Computed properties of Sr2Pt4Ga3Al (P-4m2)

The starting structure is a calculated one from the Alexandria database (agm004517914).

Method
The geometry is from r2SCAN (VASP, 450 eV cutoff) under symmetry constraints. Values from PBEsol (VASP) and the machine-learned potential MACE-MPA-0 follow a separate relaxation.

Computing times, on virtual CPUs of a shared Intel Xeon server
Method | k-points | One run
r2SCAN (VASP) | 8×8×3 | not given
r2SCAN (GPAW) | 8×8×3 | 2.2 min on 6 CPUs
PBEsol (VASP) | 8×8×3 | not given
MACE-MPA-0 | n/a | under 1 s on 1 CPU
One run is the wall time to compute the 10-atom cell from scratch, at fixed geometry with those k-points, plus any analysis of its bands, orbitals and charges, which differs between methods.

The density of states is a broadened average over interpolated bands, and can be 20% or more from the value at the Fermi level itself.

Structure
The crystal is tetragonal (P-4m2). Its primitive cell in extended XYZ format, in Å:
10
Lattice="4.2385 0 0 0 4.2385 0 0 0 10.8779" pbc="T T T"
Al 0 0 5.439
Ga 2.119 2.119 5.439
Ga 0 2.119 9.458
Ga 2.119 0 1.42
Sr 0 2.119 2.697
Sr 2.119 0 8.18
Pt 0 0 0
Pt 2.119 2.119 0
Pt 0 2.119 6.856
Pt 2.119 0 4.022

Properties
Formation energy (eV/atom): r2SCAN gives −0.971, PBEsol gives −0.873, MACE-MPA-0 gives −0.900
Volume per atom (Å³): r2SCAN gives 19.54, PBEsol gives 19.16, MACE-MPA-0 gives 20.22
Bulk modulus (GPa): MACE-MPA-0 gives 81
Density of states at E_F (states/eV per atom): r2SCAN gives 0.49, PBEsol gives 0.49

It has no band gap in r2SCAN.

Stability
At 0 K, MACE-MPA-0 finds no imaginary vibration in a supercell of 40 atoms.